Relaxed structures: Sc2Ni2SnTe

In Sc2Ni2SnTe, every Te atom was replaced by S or Se. Each began in the structure of Sc2Ni2SnTe, and the atoms and the lattice relaxed within its symmetry.

Sc2Ni2SnSe (R3m), held on the lattice of Sc2Ni2SnTe, relaxed in PBEsol (VASP):
{"group": "R3m", "cell": {"a": 4.281, "c": 20.965}, "sites": [["Ni", "3a", 0, 0, 0.1257], ["Ni", "3a", 0, 0, 0.6237], ["Sc", "3a", 0, 0, 0.2502], ["Sc", "3a", 0, 0, 0.7482], ["Se", "3a", 0, 0, 0.5031], ["Sn", "3a", 0, 0, 0.999]]}
